Relaxed structures: Y2CuAl3

Films of Y2CuAl3 with (010) faces were cut to different thicknesses. Each has the bulk's composition, and bare surfaces. Indices refer to the conventional cell of the ordered crystal (Cm). The in-plane lattice was held at the bulk's, and all atoms relaxed.

Y2CuAl3 (Cm), relaxed in PBEsol:
{"group": "Cm", "cell": {"a": 10.278, "b": 4.426, "c": 7.09, "beta": 132.56}, "sites": [["Al", "2a", 0.1257, 0.5, 0.8166], ["Al", "2a", 0.2888, 0, 0.5939], ["Al", "2a", 0.3143, 0, 0.0289], ["Cu", "2a", 0.1313, 0.5, 0.4396], ["Y", "2a", 0.4188, 0.5, 0.4191], ["Y", "2a", 0.4998, 0.5, 0.9997]]}

Y2CuAl3 (Cm), relaxed in r2SCAN+SOC:
{"group": "Cm", "cell": {"a": 10.377, "b": 4.452, "c": 7.174, "beta": 132.76}, "sites": [["Al", "2a", 0.1257, 0.5, 0.8181], ["Al", "2a", 0.2896, 0, 0.5944], ["Al", "2a", 0.3131, 0, 0.0263], ["Cu", "2a", 0.1311, 0.5, 0.4394], ["Y", "2a", 0.42, 0.5, 0.4201], ["Y", "2a", 0.4993, 0.5, 0.9994]]}

The (010) surface of Y2CuAl3 (Cm), 4.4 Å film, relaxed in r2SCAN:
12
Lattice="7.6181 0.0046 0 -0.1267 7.1736 0 0 0 15.213" pbc="T T F"
Al 1.004 2.32 6.37
Al 5.998 5.768 6.4
Al 6.051 1.305 6.503
Y 3.786 3.55 6.468
Y 3.056 7.155 6.533
Cu 0.832 4.886 6.683
Cu 4.705 1.301 8.53
Y 6.929 3.57 8.68
Al 2.179 4.89 8.71
Y -0.086 7.135 8.745
Al 2.253 2.179 8.813
Al 4.75 5.909 8.843

The (010) surface of Y2CuAl3 (Cm), 4.4 Å film, relaxed in PBEsol:
12
Lattice="7.5702 0.0001 0 -0.1302 7.09 0 0 0 15.213" pbc="T T F"
Al 1.001 2.282 6.368
Al 5.966 5.679 6.384
Al 6.001 1.297 6.463
Y 3.756 3.51 6.533
Y 3.025 7.069 6.585
Cu 0.834 4.843 6.692
Cu 4.684 1.298 8.522
Y 6.875 3.524 8.628
Al 2.151 4.842 8.75
Y -0.094 7.055 8.68
Al 2.246 2.134 8.829
Al 4.721 5.827 8.845

The (010) surface of Y2CuAl3 (Cm), 4.4 Å film, relaxed in r2SCAN+SOC:
12
Lattice="7.6195 0.0053 0 -0.1261 7.1732 0 0 0 15.213" pbc="T T F"
Al 1.004 2.32 6.369
Al 6 5.768 6.4
Al 6.053 1.306 6.501
Y 3.787 3.55 6.472
Y 3.058 7.154 6.537
Cu 0.833 4.886 6.684
Cu 4.706 1.302 8.529
Y 6.93 3.571 8.676
Al 2.18 4.89 8.712
Y -0.086 7.134 8.741
Al 2.253 2.179 8.813
Al 4.751 5.909 8.844

The (010) surface of Y2CuAl3 (Cm), 6.6 Å film, relaxed in r2SCAN:
18
Lattice="7.6181 0.0046 0 -0.1267 7.1736 0 0 0 17.4261" pbc="T T F"
Al 0.961 2.297 6.347
Al 6.025 5.765 6.358
Y 3.155 0.004 6.494
Al 5.998 1.266 6.549
Y 3.777 3.552 6.512
Cu 0.861 4.84 6.708
Cu 4.727 1.445 8.713
Al 2.29 2.092 8.713
Y 6.911 3.551 8.713
Al 2.247 5.011 8.713
Al 4.748 5.927 8.713
Y -0.04 7.133 8.713
Cu 0.861 4.84 10.718
Y 3.155 0.004 10.932
Al 5.998 1.266 10.878
Y 3.777 3.552 10.914
Al 0.961 2.297 11.079
Al 6.025 5.765 11.068

The (010) surface of Y2CuAl3 (Cm), 6.6 Å film, relaxed in PBEsol:
18
Lattice="7.5702 0.0001 0 -0.1302 7.09 0 0 0 17.4261" pbc="T T F"
Al 0.949 2.268 6.359
Al 5.992 5.681 6.357
Y 3.753 3.511 6.543
Y 2.999 7.08 6.516
Al 5.952 1.267 6.559
Cu 0.853 4.812 6.701
Cu 4.699 1.418 8.713
Al 2.288 2.035 8.713
Y 6.872 3.518 8.713
Al 2.225 4.944 8.713
Al 4.716 5.839 8.713
Y -0.049 7.049 8.713
Cu 0.853 4.812 10.725
Al 5.952 1.267 10.867
Y 3.753 3.511 10.883
Y 2.999 7.08 10.91
Al 0.949 2.268 11.067
Al 5.992 5.681 11.069

The (010) surface of Y2CuAl3 (Cm), 6.6 Å film, relaxed in r2SCAN+SOC:
18
Lattice="7.6195 0.0053 0 -0.1261 7.1732 0 0 0 17.4261" pbc="T T F"
Al 0.961 2.298 6.346
Al 6.026 5.765 6.359
Y 3.156 0.003 6.495
Al 5.999 1.267 6.548
Y 3.778 3.552 6.514
Cu 0.863 4.842 6.708
Cu 4.728 1.444 8.713
Al 2.29 2.09 8.713
Y 6.915 3.552 8.713
Al 2.247 5.011 8.713
Al 4.749 5.924 8.713
Y -0.041 7.133 8.713
Cu 0.863 4.842 10.719
Y 3.156 0.003 10.931
Al 5.999 1.267 10.878
Y 3.778 3.552 10.912
Al 0.961 2.298 11.08
Al 6.026 5.765 11.067

The (010) surface of Y2CuAl3 (Cm), 8.9 Å film, relaxed in r2SCAN:
24
Lattice="7.6181 0.0046 0 -0.1267 7.1736 0 0 0 19.6391" pbc="T T F"
Al 0.973 2.287 6.349
Al 6.007 5.76 6.342
Y 3.217 0.027 6.506
Al 5.993 1.294 6.506
Y 3.761 3.56 6.501
Cu 0.837 4.852 6.672
Al 2.326 2.081 8.701
Y 6.916 3.569 8.655
Al 2.175 4.982 8.729
Al 4.701 5.847 8.688
Y -0.083 7.156 8.666
Cu 4.76 1.383 8.759
Al 6.047 1.397 10.91
Cu 0.887 4.967 10.88
Al 6.071 5.67 10.938
Al 0.956 2.258 10.951
Y 3.79 3.571 10.973
Y 3.043 7.153 10.984
Cu 4.709 1.267 12.967
Y 6.963 3.616 13.133
Al 2.121 4.878 13.133
Y -0.112 7.144 13.139
Al 2.262 2.171 13.297
Al 4.719 5.876 13.29

The (010) surface of Y2CuAl3 (Cm), 8.9 Å film, relaxed in PBEsol:
24
Lattice="7.5702 0.0001 0 -0.1302 7.09 0 0 0 19.6391" pbc="T T F"
Al 5.98 5.674 6.349
Al 0.961 2.264 6.37
Y 3.174 0.012 6.53
Al 5.942 1.289 6.526
Y 3.732 3.519 6.54
Cu 0.846 4.824 6.686
Al 2.322 2.039 8.712
Y 6.865 3.525 8.659
Al 4.669 5.781 8.691
Y -0.078 7.068 8.667
Cu 4.726 1.362 8.754
Al 2.156 4.914 8.755
Al 6.006 1.369 10.884
Al 0.949 2.236 10.948
Cu 0.876 4.907 10.885
Al 6.042 5.584 10.927
Y 3.773 3.523 10.972
Y 3.015 7.07 10.98
Cu 4.696 1.279 12.953
Y 6.894 3.557 13.109
Al 2.092 4.834 13.113
Y -0.119 7.064 13.099
Al 2.26 2.129 13.29
Al 4.681 5.809 13.269

The (010) surface of Y2CuAl3 (Cm), 8.9 Å film, relaxed in r2SCAN+SOC:
24
Lattice="7.6195 0.0053 0 -0.1261 7.1732 0 0 0 19.6391" pbc="T T F"
Al 0.973 2.285 6.35
Al 6.009 5.762 6.343
Y 3.218 0.027 6.508
Al 5.995 1.296 6.506
Y 3.762 3.56 6.502
Cu 0.838 4.852 6.672
Al 2.326 2.079 8.701
Y 6.918 3.569 8.655
Al 2.175 4.982 8.729
Al 4.702 5.845 8.689
Y -0.082 7.154 8.669
Cu 4.761 1.383 8.758
Al 6.047 1.398 10.91
Al 0.955 2.256 10.95
Cu 0.888 4.967 10.881
Al 6.072 5.668 10.938
Y 3.79 3.57 10.97
Y 3.045 7.153 10.984
Cu 4.711 1.269 12.967
Y 6.965 3.616 13.131
Al 2.122 4.88 13.133
Y -0.111 7.144 13.137
Al 2.262 2.172 13.296
Al 4.72 5.875 13.289

The (010) surface of Y2CuAl3 (Cm), 11.1 Å film, relaxed in r2SCAN:
30
Lattice="7.6181 0.0046 0 -0.1267 7.1736 0 0 0 21.8521" pbc="T T F"
Al 0.963 2.284 6.353
Al 6.005 5.769 6.357
Y 3.21 0.018 6.525
Al 6.006 1.308 6.501
Y 3.759 3.555 6.532
Cu 0.819 4.86 6.685
Cu 4.768 1.398 8.733
Al 2.325 2.063 8.694
Y 6.928 3.572 8.662
Al 2.169 4.993 8.734
Al 4.696 5.825 8.697
Y -0.086 7.159 8.669
Al 6.008 1.366 10.926
Al 0.928 2.253 10.926
Y 3.79 3.572 10.926
Cu 0.908 4.931 10.926
Al 6.102 5.67 10.926
Y 3.032 7.173 10.926
Cu 4.768 1.398 13.119
Al 2.169 4.993 13.118
Al 2.325 2.063 13.159
Y 6.928 3.572 13.19
Al 4.696 5.825 13.155
Y -0.086 7.159 13.183
Cu 0.819 4.86 15.167
Y 3.21 0.018 15.328
Y 3.759 3.555 15.32
Al 6.006 1.308 15.352
Al 0.963 2.284 15.499
Al 6.005 5.769 15.495

The (010) surface of Y2CuAl3 (Cm), 11.1 Å film, relaxed in PBEsol:
30
Lattice="7.5702 0.0001 0 -0.1302 7.09 0 0 0 21.8521" pbc="T T F"
Al 0.952 2.262 6.379
Al 5.98 5.682 6.37
Y 3.169 0.003 6.549
Al 5.954 1.301 6.533
Y 3.729 3.518 6.572
Cu 0.83 4.828 6.7
Cu 4.735 1.375 8.745
Al 2.318 2.024 8.707
Y 6.875 3.53 8.669
Al 4.666 5.765 8.706
Y -0.083 7.074 8.681
Al 2.149 4.927 8.761
Al 5.967 1.339 10.926
Al 0.915 2.235 10.926
Y 3.772 3.524 10.926
Cu 0.898 4.871 10.926
Al 6.074 5.588 10.926
Y 3 7.087 10.926
Cu 4.735 1.375 13.107
Al 2.318 2.024 13.145
Al 2.149 4.927 13.091
Al 4.666 5.765 13.146
Y 6.875 3.53 13.183
Y -0.083 7.074 13.171
Cu 0.83 4.828 15.152
Y 3.169 0.003 15.303
Al 5.954 1.301 15.319
Y 3.729 3.518 15.28
Al 0.952 2.262 15.473
Al 5.98 5.682 15.482

The (010) surface of Y2CuAl3 (Cm), 11.1 Å film, relaxed in r2SCAN+SOC:
30
Lattice="7.6195 0.0053 0 -0.1261 7.1732 0 0 0 21.8521" pbc="T T F"
Al 0.964 2.283 6.357
Al 6.007 5.77 6.357
Y 3.21 0.018 6.526
Al 6.006 1.309 6.502
Y 3.76 3.556 6.531
Cu 0.82 4.86 6.684
Cu 4.769 1.399 8.733
Al 2.326 2.061 8.693
Y 6.929 3.573 8.662
Al 2.169 4.994 8.734
Al 4.698 5.824 8.697
Y -0.085 7.159 8.671
Al 6.009 1.366 10.926
Al 0.927 2.253 10.926
Y 3.79 3.573 10.926
Cu 0.909 4.93 10.926
Al 6.105 5.67 10.926
Y 3.034 7.173 10.926
Cu 4.769 1.399 13.119
Al 2.169 4.994 13.118
Al 2.326 2.061 13.159
Y 6.929 3.573 13.19
Al 4.698 5.824 13.155
Y -0.085 7.159 13.181
Cu 0.82 4.86 15.168
Y 3.21 0.018 15.327
Y 3.76 3.556 15.321
Al 6.006 1.309 15.35
Al 0.964 2.283 15.495
Al 6.007 5.77 15.495
